Relaxed structures from a DFT study of Ag on Ge's site in Ge (Fd-3m)

They can include metastable forms and reference structures, such as a clean host or a free molecule. Learned potentials proposed many of the starting structures, and made any amorphous part.

A periodic cell (AgGe127, charge -1), relaxed in r2SCAN:
128
Lattice="11.353 -11.353 0 11.353 0 11.353 0 -11.353 11.353" pbc="T T T"
Ge 10.625 -9.239 2.107
Ge 7.797 -6.379 2.12
Ge 4.976 -3.555 2.123
Ge 2.119 -0.675 2.139
Ge 9.231 -10.633 3.549
Ge 6.398 -7.809 3.549
Ge 12.119 -13.477 3.559
Ge 3.552 -4.96 3.553
Ge 10.655 -12.069 4.954
Ge 7.808 -9.231 4.976
Ge 13.491 -9.236 4.955
Ge 4.968 -6.391 4.959
Ge 10.652 -6.397 4.967
Ge 2.127 -3.553 4.982
Ge 7.815 -3.554 4.96
Ge 4.985 -0.71 4.986
Ge 12.067 -16.318 6.386
Ge 9.231 -13.474 6.389
Ge 14.914 -13.491 6.392
Ge 6.386 -10.649 6.383
Ge 12.066 -10.646 6.383
Ge 3.55 -7.807 6.386
Ge 9.228 -7.808 6.386
Ge 6.389 -4.971 6.38
Ge 10.643 -14.905 7.806
Ge 7.802 -12.063 7.81
Ge 13.489 -12.065 7.805
Ge 4.975 -9.229 7.796
Ge 10.649 -9.227 7.806
Ge 16.323 -9.221 7.805
Ge 2.122 -6.378 7.788
Ge 7.807 -6.385 7.804
Ge 13.483 -6.377 7.81
Ge 4.972 -3.558 7.813
Ge 10.65 -3.544 7.803
Ge 7.789 -0.706 7.782
Ge 12.079 -19.152 9.207
Ge 9.228 -16.323 9.232
Ge 14.901 -16.335 9.225
Ge 6.374 -13.471 9.236
Ge 12.068 -13.486 9.223
Ge 17.749 -13.483 9.223
Ge 3.545 -10.626 9.224
Ge 9.22 -10.637 9.226
Ge 14.907 -10.644 9.225
Ge 6.383 -7.806 9.221
Ge 12.059 -7.797 9.225
Ge 9.227 -4.959 9.222
Ge 10.642 -17.758 10.643
Ge 7.8 -14.9 10.642
Ge 13.482 -14.912 10.645
Ge 10.642 -12.066 10.64
Ge 16.328 -12.064 10.646
Ge 2.095 -9.229 10.603
Ge 7.798 -9.223 10.65
Ge 13.484 -9.22 10.641
Ge 19.166 -9.218 10.64
Ge 4.965 -6.397 10.649
Ge 10.646 -6.374 10.649
Ge 16.317 -6.375 10.641
Ge 7.814 -3.542 10.648
Ge 10.614 -0.649 10.6
Ge 4.939 -12.063 10.659
Ge 13.483 -3.508 10.663
Ge 14.875 -19.192 12.044
Ge 20.604 -13.45 12.046
Ag 12.073 -22.015 12.055
Ge 9.222 -19.16 12.089
Ge 6.387 -16.319 12.068
Ge 12.06 -16.334 12.06
Ge 17.739 -16.318 12.061
Ge 3.545 -13.47 12.126
Ge 9.222 -13.482 12.063
Ge 14.905 -13.488 12.058
Ge 6.375 -10.644 12.064
Ge 12.06 -10.64 12.057
Ge 17.749 -10.64 12.062
Ge 9.22 -7.796 12.06
Ge 14.902 -7.799 12.063
Ge 12.064 -4.948 12.065
Ge 13.478 -17.761 13.477
Ge 10.646 -14.906 13.479
Ge 16.322 -14.907 13.486
Ge 7.8 -12.063 13.483
Ge 13.484 -12.063 13.474
Ge 19.17 -12.06 13.482
Ge 4.942 -9.241 13.489
Ge 10.642 -9.217 13.479
Ge 16.324 -9.223 13.48
Ge 7.804 -6.378 13.485
Ge 13.482 -6.377 13.482
Ge 10.662 -3.512 13.487
Ge 14.917 -22.048 14.924
Ge 12.05 -19.188 14.885
Ge 17.727 -19.16 14.89
Ge 9.232 -16.334 14.898
Ge 14.898 -16.334 14.895
Ge 20.584 -16.3 14.892
Ge 6.387 -13.489 14.907
Ge 12.064 -13.482 14.896
Ge 17.746 -13.482 14.897
Ge 9.222 -10.64 14.897
Ge 14.902 -10.643 14.897
Ge 12.062 -7.797 14.899
Ge 16.32 -17.742 16.326
Ge 13.486 -14.904 16.314
Ge 19.161 -14.897 16.327
Ge 10.645 -12.06 16.315
Ge 16.323 -12.066 16.316
Ge 7.798 -9.218 16.314
Ge 13.482 -9.223 16.315
Ge 10.641 -6.373 16.316
Ge 17.741 -21.995 17.737
Ge 14.893 -19.16 17.741
Ge 20.576 -19.153 17.728
Ge 12.067 -16.317 17.735
Ge 17.738 -16.317 17.745
Ge 9.227 -13.481 17.738
Ge 14.896 -13.477 17.736
Ge 12.061 -10.638 17.738
Ge 19.16 -17.739 19.162
Ge 16.316 -14.893 19.162
Ge 13.482 -12.056 19.161
Ge 10.637 -9.214 19.151
Ge 20.551 -22.001 20.543
Ge 17.737 -19.155 20.583
Ge 14.889 -16.298 20.589
Ge 12.048 -13.454 20.591

A periodic cell (Ge128), relaxed in r2SCAN:
128
Lattice="11.353 -11.353 0 11.353 0 11.353 0 -11.353 11.353" pbc="T T T"
Ge 10.643 -9.226 2.128
Ge 7.805 -6.387 2.129
Ge 4.967 -3.548 2.129
Ge 2.129 -0.71 2.129
Ge 12.062 -13.481 3.548
Ge 9.224 -10.643 3.548
Ge 6.385 -7.806 3.547
Ge 3.547 -4.966 3.547
Ge 10.644 -12.063 4.968
Ge 7.805 -9.225 4.967
Ge 13.482 -9.224 4.967
Ge 4.968 -6.386 4.967
Ge 10.644 -6.387 4.967
Ge 2.129 -3.548 4.968
Ge 7.806 -3.548 4.967
Ge 4.967 -0.71 4.967
Ge 12.061 -16.321 6.385
Ge 9.223 -13.482 6.385
Ge 14.901 -13.481 6.386
Ge 6.386 -10.643 6.386
Ge 12.062 -10.643 6.386
Ge 3.547 -7.804 6.385
Ge 9.224 -7.804 6.386
Ge 6.386 -4.966 6.386
Ge 10.644 -14.901 7.805
Ge 7.806 -12.063 7.805
Ge 13.483 -12.062 7.806
Ge 4.967 -9.224 7.805
Ge 10.644 -9.225 7.805
Ge 16.32 -9.224 7.805
Ge 2.129 -6.386 7.805
Ge 7.805 -6.386 7.805
Ge 13.482 -6.387 7.805
Ge 4.967 -3.548 7.805
Ge 10.644 -3.548 7.805
Ge 7.805 -0.711 7.805
Ge 12.062 -19.158 9.224
Ge 9.225 -16.319 9.224
Ge 14.9 -16.319 9.224
Ge 6.386 -13.481 9.224
Ge 12.063 -13.481 9.224
Ge 17.738 -13.481 9.224
Ge 3.548 -10.642 9.225
Ge 9.224 -10.643 9.224
Ge 14.901 -10.642 9.224
Ge 6.385 -7.805 9.224
Ge 12.062 -7.805 9.224
Ge 9.224 -4.967 9.224
Ge 10.644 -17.739 10.644
Ge 7.807 -14.9 10.644
Ge 13.483 -14.9 10.644
Ge 4.968 -12.063 10.643
Ge 10.644 -12.063 10.643
Ge 16.321 -12.062 10.644
Ge 2.129 -9.225 10.644
Ge 7.806 -9.224 10.643
Ge 13.482 -9.225 10.644
Ge 19.159 -9.224 10.643
Ge 4.967 -6.386 10.643
Ge 10.644 -6.386 10.643
Ge 16.321 -6.386 10.643
Ge 7.806 -3.548 10.643
Ge 13.482 -3.548 10.644
Ge 10.643 -0.711 10.643
Ge 12.061 -21.997 12.062
Ge 9.224 -19.158 12.063
Ge 14.9 -19.158 12.062
Ge 6.386 -16.319 12.062
Ge 12.063 -16.32 12.062
Ge 17.739 -16.319 12.062
Ge 3.548 -13.481 12.062
Ge 9.225 -13.48 12.063
Ge 14.901 -13.48 12.063
Ge 20.577 -13.482 12.063
Ge 6.386 -10.643 12.062
Ge 12.062 -10.643 12.062
Ge 17.74 -10.642 12.062
Ge 9.224 -7.805 12.062
Ge 14.901 -7.804 12.062
Ge 12.062 -4.967 12.063
Ge 13.482 -17.74 13.482
Ge 10.644 -14.901 13.482
Ge 16.32 -14.901 13.482
Ge 7.805 -12.063 13.482
Ge 13.482 -12.063 13.482
Ge 19.159 -12.062 13.482
Ge 4.967 -9.224 13.482
Ge 10.644 -9.225 13.481
Ge 16.319 -9.225 13.482
Ge 7.806 -6.387 13.481
Ge 13.482 -6.387 13.482
Ge 10.644 -3.548 13.482
Ge 14.9 -21.996 14.9
Ge 12.061 -19.159 14.9
Ge 17.739 -19.158 14.9
Ge 9.224 -16.32 14.9
Ge 14.9 -16.32 14.9
Ge 20.576 -16.32 14.9
Ge 6.386 -13.482 14.901
Ge 12.062 -13.482 14.901
Ge 17.739 -13.481 14.9
Ge 9.224 -10.643 14.9
Ge 14.9 -10.643 14.901
Ge 12.062 -7.805 14.9
Ge 16.32 -17.739 16.32
Ge 13.482 -14.901 16.321
Ge 19.158 -14.902 16.32
Ge 10.644 -12.063 16.32
Ge 16.32 -12.063 16.32
Ge 7.806 -9.225 16.32
Ge 13.482 -9.225 16.32
Ge 10.643 -6.387 16.32
Ge 17.739 -21.996 17.739
Ge 14.9 -19.157 17.738
Ge 20.576 -19.158 17.739
Ge 12.062 -16.32 17.739
Ge 17.738 -16.32 17.739
Ge 9.224 -13.481 17.739
Ge 14.9 -13.481 17.739
Ge 12.062 -10.643 17.739
Ge 19.159 -17.739 19.159
Ge 16.32 -14.901 19.159
Ge 13.483 -12.062 19.159
Ge 10.643 -9.225 19.159
Ge 20.576 -21.997 20.576
Ge 17.739 -19.157 20.577
Ge 14.9 -16.32 20.577
Ge 12.062 -13.481 20.577

A periodic cell (AgGe127, charge +1), relaxed in r2SCAN:
128
Lattice="11.353 -11.353 0 11.353 0 11.353 0 -11.353 11.353" pbc="T T T"
Ge 10.625 -9.202 2.146
Ge 7.798 -6.377 2.126
Ge 4.972 -3.552 2.123
Ge 2.156 -0.733 2.137
Ge 12.055 -13.477 3.537
Ge 9.225 -10.644 3.54
Ge 6.387 -7.804 3.542
Ge 3.547 -4.965 3.539
Ge 10.641 -12.062 4.962
Ge 7.803 -9.216 4.964
Ge 13.483 -9.221 4.961
Ge 4.966 -6.384 4.964
Ge 10.639 -6.381 4.965
Ge 2.136 -3.547 4.96
Ge 7.805 -3.546 4.958
Ge 4.969 -0.714 4.961
Ge 12.056 -16.317 6.377
Ge 9.222 -13.485 6.383
Ge 14.9 -13.479 6.377
Ge 6.388 -10.651 6.376
Ge 12.063 -10.643 6.375
Ge 3.545 -7.808 6.387
Ge 9.226 -7.804 6.379
Ge 6.388 -4.965 6.381
Ge 10.645 -14.901 7.8
Ge 7.806 -12.061 7.8
Ge 13.482 -12.062 7.795
Ge 4.983 -9.214 7.791
Ge 10.646 -9.225 7.794
Ge 16.322 -9.226 7.8
Ge 2.135 -6.373 7.792
Ge 7.805 -6.386 7.799
Ge 13.481 -6.385 7.798
Ge 10.636 -3.557 7.792
Ge 4.966 -3.549 7.797
Ge 7.797 -0.715 7.793
Ge 12.067 -19.158 9.228
Ge 9.225 -16.321 9.219
Ge 14.898 -16.319 9.224
Ge 6.39 -13.484 9.219
Ge 12.063 -13.478 9.213
Ge 17.737 -13.479 9.22
Ge 3.557 -10.643 9.219
Ge 9.229 -10.643 9.213
Ge 14.899 -10.643 9.213
Ge 6.391 -7.808 9.224
Ge 12.063 -7.806 9.213
Ge 9.227 -4.969 9.22
Ge 10.646 -17.735 10.643
Ge 7.812 -14.898 10.639
Ge 13.483 -14.891 10.636
Ge 4.977 -12.058 10.639
Ge 10.646 -12.061 10.635
Ge 16.314 -12.062 10.635
Ge 2.178 -9.19 10.613
Ge 7.818 -9.224 10.637
Ge 13.483 -9.224 10.633
Ge 19.154 -9.227 10.643
Ge 4.982 -6.374 10.629
Ge 10.646 -6.392 10.635
Ge 16.317 -6.39 10.641
Ge 7.797 -3.558 10.626
Ge 13.478 -3.554 10.637
Ge 10.612 -0.754 10.616
Ag 12.059 -21.986 12.029
Ge 6.388 -16.319 12.049
Ge 3.55 -13.482 12.047
Ge 9.225 -19.159 12.061
Ge 14.912 -19.147 12.068
Ge 12.068 -16.314 12.055
Ge 17.741 -16.316 12.077
Ge 9.228 -13.477 12.059
Ge 14.898 -13.477 12.058
Ge 20.568 -13.49 12.068
Ge 6.395 -10.637 12.056
Ge 12.065 -10.642 12.055
Ge 17.732 -10.646 12.057
Ge 9.231 -7.807 12.06
Ge 14.898 -7.808 12.06
Ge 12.06 -4.972 12.057
Ge 13.481 -17.732 13.479
Ge 10.649 -14.897 13.476
Ge 16.316 -14.895 13.478
Ge 7.81 -12.057 13.478
Ge 13.481 -12.059 13.478
Ge 19.151 -12.061 13.479
Ge 4.977 -9.222 13.478
Ge 10.649 -9.226 13.479
Ge 16.319 -9.226 13.479
Ge 7.813 -6.389 13.478
Ge 13.479 -6.388 13.479
Ge 10.643 -3.555 13.478
Ge 14.899 -21.988 14.89
Ge 12.064 -19.156 14.895
Ge 17.745 -19.154 14.9
Ge 9.228 -16.32 14.892
Ge 14.904 -16.316 14.899
Ge 20.575 -16.322 14.903
Ge 6.385 -13.477 14.89
Ge 12.064 -13.478 14.899
Ge 17.735 -13.483 14.9
Ge 9.229 -10.641 14.901
Ge 14.898 -10.642 14.899
Ge 12.063 -7.807 14.901
Ge 16.322 -17.737 16.315
Ge 13.482 -14.899 16.316
Ge 19.156 -14.901 16.316
Ge 10.65 -12.058 16.319
Ge 16.318 -12.061 16.316
Ge 7.809 -9.222 16.317
Ge 13.48 -9.227 16.32
Ge 10.644 -6.388 16.317
Ge 17.74 -21.99 17.731
Ge 14.906 -19.155 17.736
Ge 20.579 -19.158 17.741
Ge 12.068 -16.317 17.731
Ge 17.739 -16.319 17.738
Ge 9.228 -13.477 17.736
Ge 14.9 -13.479 17.736
Ge 12.063 -10.641 17.745
Ge 19.159 -17.739 19.155
Ge 16.319 -14.897 19.155
Ge 13.482 -12.06 19.158
Ge 10.646 -9.226 19.162
Ge 20.578 -22 20.582
Ge 17.74 -19.156 20.573
Ge 14.904 -16.322 20.571
Ge 12.062 -13.485 20.573

A periodic cell (AgGe127, charge -2, atomic moments summing to 0.6 μB), relaxed in r2SCAN:
128
Lattice="11.353 -11.353 0 11.353 0 11.353 0 -11.353 11.353" pbc="T T T"
Ge 10.652 -9.233 2.096
Ge 7.798 -6.379 2.112
Ge 4.973 -3.553 2.115
Ge 2.105 -0.682 2.114
Ge 12.12 -13.477 3.546
Ge 9.241 -10.615 3.534
Ge 6.396 -7.805 3.544
Ge 3.554 -4.963 3.547
Ge 10.651 -12.07 4.942
Ge 13.489 -9.232 4.942
Ge 7.807 -9.237 4.965
Ge 4.969 -6.391 4.962
Ge 10.656 -6.388 4.965
Ge 2.122 -3.556 4.971
Ge 7.811 -3.55 4.962
Ge 4.976 -0.702 4.972
Ge 12.074 -16.32 6.381
Ge 9.231 -13.476 6.379
Ge 14.904 -13.485 6.378
Ge 6.383 -10.638 6.381
Ge 12.061 -10.642 6.37
Ge 3.549 -7.803 6.386
Ge 9.225 -7.806 6.374
Ge 6.387 -4.968 6.384
Ge 10.643 -14.908 7.8
Ge 7.799 -12.066 7.802
Ge 13.481 -12.062 7.797
Ge 4.968 -9.233 7.8
Ge 10.645 -9.225 7.798
Ge 16.327 -9.222 7.8
Ge 2.12 -6.377 7.792
Ge 7.81 -6.391 7.802
Ge 13.486 -6.38 7.802
Ge 4.965 -3.546 7.806
Ge 10.652 -3.55 7.8
Ge 7.796 -0.702 7.79
Ge 12.099 -19.155 9.214
Ge 9.23 -16.326 9.23
Ge 14.904 -16.328 9.219
Ge 6.373 -13.472 9.233
Ge 12.065 -13.486 9.218
Ge 17.747 -13.484 9.218
Ge 3.533 -10.609 9.232
Ge 9.219 -10.64 9.219
Ge 14.905 -10.645 9.218
Ge 6.379 -7.802 9.216
Ge 12.06 -7.799 9.218
Ge 9.221 -4.959 9.216
Ge 10.644 -17.766 10.64
Ge 7.798 -14.906 10.639
Ge 13.482 -14.909 10.642
Ge 10.64 -12.066 10.638
Ge 16.328 -12.063 10.642
Ge 2.096 -9.225 10.644
Ge 7.798 -9.223 10.642
Ge 13.487 -9.219 10.638
Ge 19.184 -9.225 10.639
Ge 10.643 -6.378 10.641
Ge 16.325 -6.377 10.639
Ge 10.641 -0.676 10.64
Ge 4.932 -12.064 10.652
Ge 4.971 -6.386 10.652
Ge 7.804 -3.551 10.652
Ge 13.483 -3.511 10.652
Ge 14.889 -19.171 12.026
Ge 20.59 -13.47 12.024
Ag 12.066 -22.004 12.052
Ge 9.225 -19.159 12.096
Ge 6.386 -16.319 12.071
Ge 12.065 -16.339 12.056
Ge 17.738 -16.32 12.055
Ge 3.541 -13.473 12.12
Ge 9.219 -13.486 12.06
Ge 14.904 -13.485 12.056
Ge 6.368 -10.639 12.056
Ge 12.062 -10.641 12.054
Ge 17.758 -10.645 12.056
Ge 9.22 -7.8 12.057
Ge 14.905 -7.798 12.061
Ge 12.059 -4.947 12.056
Ge 13.484 -17.764 13.48
Ge 10.646 -14.912 13.473
Ge 16.325 -14.904 13.482
Ge 7.794 -12.061 13.475
Ge 13.483 -12.064 13.476
Ge 19.184 -12.063 13.479
Ge 4.937 -9.233 13.484
Ge 10.642 -9.221 13.479
Ge 16.331 -9.227 13.473
Ge 7.803 -6.381 13.485
Ge 13.479 -6.374 13.475
Ge 10.653 -3.514 13.484
Ge 14.899 -22.051 14.899
Ge 12.034 -19.175 14.886
Ge 17.73 -19.166 14.888
Ge 9.224 -16.33 14.897
Ge 14.895 -16.325 14.891
Ge 20.588 -16.309 14.888
Ge 6.383 -13.488 14.901
Ge 12.06 -13.485 14.893
Ge 17.746 -13.474 14.891
Ge 9.219 -10.645 14.895
Ge 14.905 -10.64 14.894
Ge 12.066 -7.799 14.896
Ge 16.321 -17.741 16.317
Ge 13.484 -14.903 16.318
Ge 19.162 -14.9 16.316
Ge 10.645 -12.062 16.318
Ge 16.322 -12.065 16.318
Ge 7.801 -9.222 16.319
Ge 13.481 -9.226 16.319
Ge 10.643 -6.38 16.319
Ge 17.74 -22.005 17.733
Ge 14.895 -19.164 17.731
Ge 20.586 -19.165 17.735
Ge 12.057 -16.318 17.734
Ge 17.741 -16.32 17.737
Ge 9.224 -13.483 17.738
Ge 14.892 -13.473 17.74
Ge 12.06 -10.641 17.744
Ge 19.164 -17.743 19.156
Ge 16.318 -14.898 19.156
Ge 13.478 -12.058 19.175
Ge 10.644 -9.224 19.175
Ge 20.573 -22.031 20.564
Ge 17.746 -19.163 20.582
Ge 14.891 -16.305 20.585
Ge 12.028 -13.466 20.584

A periodic cell (AgGe127, atomic moments summing to 0.6 μB), relaxed in r2SCAN:
128
Lattice="11.353 -11.353 0 11.353 0 11.353 0 -11.353 11.353" pbc="T T T"
Ge 10.625 -9.207 2.126
Ge 7.798 -6.376 2.124
Ge 4.972 -3.549 2.129
Ge 2.136 -0.715 2.14
Ge 9.231 -10.646 3.538
Ge 6.391 -7.806 3.541
Ge 3.552 -4.967 3.547
Ge 12.082 -13.484 3.551
Ge 10.646 -12.067 4.961
Ge 7.805 -9.221 4.966
Ge 13.485 -9.227 4.961
Ge 4.966 -6.392 4.966
Ge 10.642 -6.385 4.965
Ge 2.132 -3.552 4.969
Ge 7.811 -3.547 4.964
Ge 4.972 -0.71 4.969
Ge 12.064 -16.317 6.382
Ge 9.224 -13.485 6.385
Ge 14.905 -13.485 6.385
Ge 6.388 -10.652 6.384
Ge 12.061 -10.642 6.381
Ge 3.544 -7.809 6.391
Ge 9.225 -7.804 6.382
Ge 6.389 -4.97 6.381
Ge 10.644 -14.904 7.804
Ge 7.806 -12.065 7.808
Ge 13.482 -12.062 7.799
Ge 4.975 -9.221 7.802
Ge 10.645 -9.221 7.801
Ge 16.325 -9.223 7.802
Ge 2.128 -6.373 7.794
Ge 7.803 -6.387 7.804
Ge 13.485 -6.381 7.803
Ge 4.969 -3.552 7.804
Ge 10.642 -3.549 7.801
Ge 7.796 -0.708 7.791
Ge 12.077 -19.154 9.22
Ge 9.225 -16.32 9.227
Ge 14.901 -16.324 9.225
Ge 6.382 -13.48 9.23
Ge 12.065 -13.482 9.218
Ge 17.744 -13.482 9.22
Ge 3.542 -10.634 9.233
Ge 9.228 -10.642 9.219
Ge 14.903 -10.644 9.217
Ge 6.387 -7.808 9.227
Ge 12.064 -7.801 9.218
Ge 9.227 -4.966 9.22
Ge 10.644 -17.744 10.64
Ge 7.804 -14.9 10.645
Ge 13.482 -14.901 10.641
Ge 10.647 -12.062 10.64
Ge 16.321 -12.064 10.639
Ge 2.137 -9.191 10.63
Ge 7.811 -9.227 10.643
Ge 13.486 -9.22 10.636
Ge 19.164 -9.226 10.642
Ge 4.979 -6.378 10.641
Ge 10.646 -6.385 10.64
Ge 16.321 -6.38 10.644
Ge 7.801 -3.557 10.637
Ge 13.479 -3.533 10.65
Ge 10.611 -0.714 10.632
Ge 4.958 -12.06 10.65
Ag 12.069 -21.999 12.046
Ge 9.223 -19.155 12.071
Ge 14.906 -19.156 12.057
Ge 6.385 -16.316 12.066
Ge 12.066 -16.328 12.058
Ge 17.74 -16.317 12.073
Ge 3.551 -13.482 12.084
Ge 9.226 -13.479 12.061
Ge 14.901 -13.482 12.058
Ge 20.575 -13.485 12.058
Ge 6.382 -10.637 12.062
Ge 12.066 -10.639 12.056
Ge 17.742 -10.646 12.058
Ge 9.227 -7.803 12.059
Ge 14.902 -7.802 12.061
Ge 12.059 -4.962 12.06
Ge 13.485 -17.742 13.482
Ge 10.652 -14.9 13.475
Ge 16.315 -14.9 13.483
Ge 7.807 -12.056 13.478
Ge 13.483 -12.06 13.477
Ge 19.155 -12.068 13.482
Ge 4.96 -9.226 13.487
Ge 10.647 -9.222 13.479
Ge 16.321 -9.226 13.477
Ge 7.81 -6.386 13.483
Ge 13.48 -6.382 13.479
Ge 10.647 -3.539 13.486
Ge 14.904 -22.014 14.904
Ge 12.062 -19.168 14.892
Ge 17.741 -19.157 14.9
Ge 9.23 -16.322 14.893
Ge 14.901 -16.32 14.904
Ge 20.58 -16.318 14.902
Ge 6.39 -13.479 14.9
Ge 12.066 -13.479 14.899
Ge 17.735 -13.485 14.904
Ge 9.227 -10.64 14.9
Ge 14.9 -10.64 14.899
Ge 12.064 -7.801 14.9
Ge 16.325 -17.737 16.321
Ge 13.484 -14.898 16.322
Ge 19.156 -14.904 16.322
Ge 10.652 -12.056 16.318
Ge 16.318 -12.061 16.32
Ge 7.806 -9.223 16.32
Ge 13.478 -9.225 16.32
Ge 10.644 -6.385 16.323
Ge 17.739 -21.997 17.734
Ge 14.904 -19.156 17.737
Ge 20.579 -19.159 17.741
Ge 12.067 -16.317 17.735
Ge 17.739 -16.319 17.746
Ge 9.231 -13.476 17.737
Ge 14.899 -13.478 17.742
Ge 12.062 -10.639 17.748
Ge 19.161 -17.741 19.162
Ge 16.317 -14.896 19.162
Ge 13.481 -12.058 19.165
Ge 10.643 -9.222 19.166
Ge 20.573 -22.01 20.572
Ge 17.74 -19.158 20.582
Ge 14.898 -16.312 20.582
Ge 12.054 -13.469 20.586

A periodic cell (Ge54), relaxed in HSE06:
{"group": "C2/m", "cell": {"a": 6.952, "b": 4.014, "c": 4.014, "beta": 125.26}, "sites": [["Ge", "4i", 0.1258, 0, 0.3757]]}

A periodic cell (AgGe53, charge +1), relaxed in HSE06:
54
Lattice="8.5147 -8.5147 0 8.5147 0 8.5147 0 -8.5147 8.5147" pbc="T T T"
Ge 7.719 -6.321 2.16
Ge 4.973 -3.547 2.156
Ge 2.209 -0.793 2.16
Ge 9.208 -10.653 3.523
Ge 6.375 -7.824 3.527
Ge 3.544 -4.975 3.543
Ge 7.817 -9.217 4.942
Ge 10.642 -6.395 4.944
Ge 4.97 -6.379 4.966
Ge 2.142 -3.555 4.971
Ge 7.799 -3.542 4.973
Ge 4.975 -0.723 4.969
Ge 9.269 -13.492 6.423
Ge 6.404 -10.635 6.364
Ge 12.058 -10.636 6.38
Ge 3.552 -7.759 6.418
Ge 9.23 -7.806 6.371
Ge 6.4 -4.977 6.38
Ge 7.841 -12.033 7.783
Ge 5.006 -9.196 7.777
Ge 10.643 -9.217 7.793
Ge 7.819 -6.392 7.792
Ge 13.453 -6.405 7.785
Ge 4.968 -3.553 7.771
Ge 10.631 -3.581 7.787
Ge 2.221 -6.315 7.905
Ge 7.691 -0.814 7.898
Ge 6.37 -13.456 9.131
Ge 3.582 -10.662 9.13
Ag 9.219 -16.329 9.159
Ge 12.123 -13.427 9.234
Ge 9.237 -10.627 9.232
Ge 6.408 -7.798 9.231
Ge 12.053 -7.811 9.232
Ge 9.225 -4.983 9.233
Ge 14.834 -10.714 9.254
Ge 10.673 -12.03 10.635
Ge 7.829 -9.206 10.644
Ge 13.453 -9.241 10.644
Ge 5.006 -6.362 10.635
Ge 10.637 -6.4 10.647
Ge 7.794 -3.582 10.644
Ge 12.081 -16.294 12.029
Ge 9.259 -13.478 12.024
Ge 14.921 -13.498 12.106
Ge 6.407 -10.63 12.053
Ge 12.052 -10.629 12.105
Ge 9.232 -7.804 12.094
Ge 13.49 -12.06 13.481
Ge 10.648 -9.197 13.527
Ge 7.833 -6.394 13.528
Ge 14.914 -16.336 14.927
Ge 12.061 -13.489 14.873
Ge 9.222 -10.626 14.933

A periodic cell (AgGe53, net moment 1 μB), relaxed in HSE06:
54
Lattice="8.5147 -8.5147 0 8.5147 0 8.5147 0 -8.5147 8.5147" pbc="T T T"
Ge 4.967 -3.546 2.138
Ge 7.755 -6.367 2.221
Ge 2.161 -0.746 2.221
Ge 9.205 -10.659 3.549
Ge 3.541 -4.972 3.541
Ge 6.36 -7.824 3.556
Ge 7.8 -9.229 4.965
Ge 4.958 -6.384 4.966
Ge 10.65 -6.379 4.966
Ge 2.128 -3.559 4.967
Ge 7.802 -3.536 4.969
Ge 4.975 -0.714 4.968
Ge 9.273 -13.498 6.397
Ge 6.384 -10.649 6.385
Ge 12.065 -10.649 6.377
Ge 3.541 -7.756 6.39
Ge 9.225 -7.804 6.378
Ge 6.381 -4.962 6.377
Ge 7.835 -12.063 7.78
Ge 4.972 -9.196 7.776
Ge 10.645 -9.225 7.789
Ge 7.805 -6.383 7.789
Ge 13.475 -6.403 7.783
Ge 4.964 -3.551 7.8
Ge 10.625 -3.549 7.786
Ge 7.769 -0.728 7.842
Ge 2.139 -6.394 7.852
Ag 9.216 -16.326 9.245
Ge 6.405 -13.496 9.173
Ge 12.069 -13.477 9.17
Ge 14.883 -10.658 9.185
Ge 3.536 -10.62 9.171
Ge 9.231 -10.641 9.224
Ge 6.39 -7.798 9.223
Ge 12.06 -7.809 9.224
Ge 9.219 -4.966 9.224
Ge 10.667 -12.064 10.614
Ge 7.819 -9.211 10.632
Ge 13.481 -9.241 10.621
Ge 4.969 -6.361 10.615
Ge 10.636 -6.392 10.632
Ge 7.788 -3.543 10.621
Ge 12.083 -16.295 12.058
Ge 9.249 -13.47 12.052
Ge 14.91 -13.487 12.062
Ge 6.398 -10.633 12.052
Ge 12.055 -10.636 12.062
Ge 9.227 -7.802 12.078
Ge 13.486 -12.059 13.461
Ge 10.653 -9.211 13.496
Ge 7.816 -6.378 13.496
Ge 14.912 -16.338 14.898
Ge 12.071 -13.47 14.894
Ge 9.208 -10.623 14.904

A periodic cell (AgGe53, charge -1), relaxed in HSE06:
54
Lattice="8.5147 -8.5147 0 8.5147 0 8.5147 0 -8.5147 8.5147" pbc="T T T"
Ge 4.966 -3.549 2.114
Ge 7.829 -6.42 2.257
Ge 2.113 -0.664 2.257
Ge 3.543 -4.969 3.537
Ge 9.214 -10.652 3.56
Ge 6.362 -7.821 3.569
Ge 7.791 -9.239 4.98
Ge 4.955 -6.389 4.961
Ge 10.664 -6.365 4.987
Ge 2.121 -3.559 4.96
Ge 7.805 -3.538 4.96
Ge 4.976 -0.713 4.96
Ge 9.279 -13.501 6.381
Ge 6.374 -10.66 6.404
Ge 12.075 -10.662 6.377
Ge 3.536 -7.755 6.374
Ge 9.226 -7.803 6.383
Ge 6.369 -4.953 6.377
Ge 7.835 -12.085 7.785
Ge 4.951 -9.197 7.781
Ge 10.652 -9.232 7.788
Ge 2.098 -6.436 7.828
Ge 7.799 -6.377 7.789
Ge 13.502 -6.41 7.782
Ge 4.965 -3.55 7.828
Ge 10.616 -3.52 7.787
Ge 7.827 -0.666 7.817
Ge 12.045 -13.504 9.141
Ge 14.917 -10.622 9.139
Ge 6.446 -13.541 9.207
Ge 9.233 -10.652 9.223
Ge 3.493 -10.579 9.208
Ge 6.379 -7.796 9.223
Ge 12.071 -7.81 9.222
Ge 9.218 -4.955 9.223
Ag 9.216 -16.327 9.254
Ge 10.667 -12.088 10.611
Ge 7.814 -9.217 10.626
Ge 13.506 -9.243 10.61
Ge 4.949 -6.36 10.613
Ge 10.636 -6.392 10.626
Ge 7.788 -3.515 10.609
Ge 14.912 -13.48 12.042
Ge 6.39 -10.642 12.047
Ge 12.059 -10.637 12.042
Ge 12.092 -16.297 12.089
Ge 9.244 -13.466 12.08
Ge 9.225 -7.804 12.073
Ge 13.484 -12.06 13.455
Ge 10.649 -9.228 13.488
Ge 7.803 -6.379 13.488
Ge 14.908 -16.368 14.879
Ge 12.081 -13.457 14.923
Ge 9.172 -10.627 14.888
